Relaxed structures: AlB3N3P

Hydrostatic pressure was applied to AlB3N3P. The atoms and the lattice relaxed at each pressure.

AlB3N3P (P3m1), unstable to distortion according to a learned potential, relaxed in PBE+D3(BJ) (GPAW):
{"group": "P3m1", "cell": {"a": 2.569, "c": 11.546}, "sites": [["Al", "1b", "1/3", "2/3", 0.6568], ["B", "1b", "1/3", "2/3", 0.2603], ["B", "1c", "2/3", "1/3", 0.0786], ["B", "1c", "2/3", "1/3", 0.4432], ["N", "1b", "1/3", "2/3", 0.1209], ["N", "1b", "1/3", "2/3", 0.4856], ["N", "1c", "2/3", "1/3", 0.3037], ["P", "1c", "2/3", "1/3", 0.9009]]}

AlB3N3P (P3m1), at 0.5 GPa, relaxed in PBE+D3(BJ) (GPAW):
{"group": "P3m1", "cell": {"a": 2.567, "c": 11.524}, "sites": [["Al", "1b", "1/3", "2/3", 0.6573], ["B", "1b", "1/3", "2/3", 0.2603], ["B", "1c", "2/3", "1/3", 0.0783], ["B", "1c", "2/3", "1/3", 0.4434], ["N", "1b", "1/3", "2/3", 0.1206], ["N", "1b", "1/3", "2/3", 0.4859], ["N", "1c", "2/3", "1/3", 0.3038], ["P", "1c", "2/3", "1/3", 0.9005]]}

AlB3N3P (P3m1), at 1 GPa, relaxed in PBE+D3(BJ) (GPAW):
{"group": "P3m1", "cell": {"a": 2.566, "c": 11.504}, "sites": [["Al", "1b", "1/3", "2/3", 0.6577], ["B", "1b", "1/3", "2/3", 0.2602], ["B", "1c", "2/3", "1/3", 0.078], ["B", "1c", "2/3", "1/3", 0.4437], ["N", "1b", "1/3", "2/3", 0.1204], ["N", "1b", "1/3", "2/3", 0.4862], ["N", "1c", "2/3", "1/3", 0.3038], ["P", "1c", "2/3", "1/3", 0.9]]}

AlB3N3P (P3m1), at 1.5 GPa, relaxed in PBE+D3(BJ) (GPAW):
{"group": "P3m1", "cell": {"a": 2.564, "c": 11.485}, "sites": [["Al", "1b", "1/3", "2/3", 0.6582], ["B", "1b", "1/3", "2/3", 0.2602], ["B", "1c", "2/3", "1/3", 0.0778], ["B", "1c", "2/3", "1/3", 0.4439], ["N", "1b", "1/3", "2/3", 0.1202], ["N", "1b", "1/3", "2/3", 0.4864], ["N", "1c", "2/3", "1/3", 0.3038], ["P", "1c", "2/3", "1/3", 0.8996]]}
